Monoclinic Be2Zn4TeS2Se3 from first principles

This crystal was derived from Be2Zn4S3Se3 (Cm; itself made from ZnS by substitution) by replacing 33.3% of the S by Te in an ordered pattern.

Method
PBEsol: plane-wave DFT (VASP), gave the structure
HSE06@PBE: hybrid DFT (GPAW), at the PBEsol geometry
PET-OMat-S: machine-learned potential, relaxed for itself

Computing times, on virtual CPUs of a shared server
Method | k-points | One run
PBEsol (VASP) | 7×4×7 | not given
GLLB-SC (GPAW) | 7×4×7 | 5.8 min on 4 CPUs
HSE06@PBE (GPAW) | 4×2×4 | 7.1 min on 4 CPUs
PET-OMat-S | n/a | under 1 s on 1 CPU
One run is the wall time to compute the 12-atom cell from scratch, at fixed geometry with those k-points, plus any analysis of its bands, orbitals and charges, which differs between methods.

Spin-orbit coupling is left out of the properties listed below, though the crystal holds Te. The formation energy's elemental references include the S8 molecule.

Structure
data_Be2Zn4TeS2Se3
_symmetry_space_group_name_H-M 'Cm'
_symmetry_Int_Tables_number 8
_cell_length_a 16.743
_cell_length_b 3.854
_cell_length_c 7.764
_cell_angle_alpha 90
_cell_angle_beta 103.65
_cell_angle_gamma 90
loop_
_atom_site_label
_atom_site_fract_x
_atom_site_fract_y
_atom_site_fract_z
Be1 0.9961 0 0.9811
Be2 0.3323 0 0.6962
Te1 0.4091 0 0.47
S1 0.0772 0 0.8094
S2 0.4243 0 0.941
Zn1 0.0096 0 0.5123
Zn2 0.6566 0 0.8357
Zn3 0.3397 0 0.1384
Zn4 0.6706 0 0.3356
Se1 0.754 0 0.6444
Se2 0.7522 0 0.117
Se3 0.0784 0 0.2688

Properties
Band gap (eV): PBEsol gives 1.37, HSE06@PBE gives 2.35
Formation energy (eV/atom): PBEsol gives −0.655, PET-OMat-S gives −0.675
Volume per atom (Å³): PBEsol gives 20.29, PET-OMat-S gives 21.20
Bulk modulus (GPa): PET-OMat-S gives 60

In PBEsol the gap is direct.

Stability
At 0 K, PET-OMat-S finds no imaginary vibration in a supercell of 24 atoms. Its PBEsol energy of mixing from Be2Zn4S3Se3 and Be2Zn4Te3Se3 in the P1 structure is +27 meV/atom.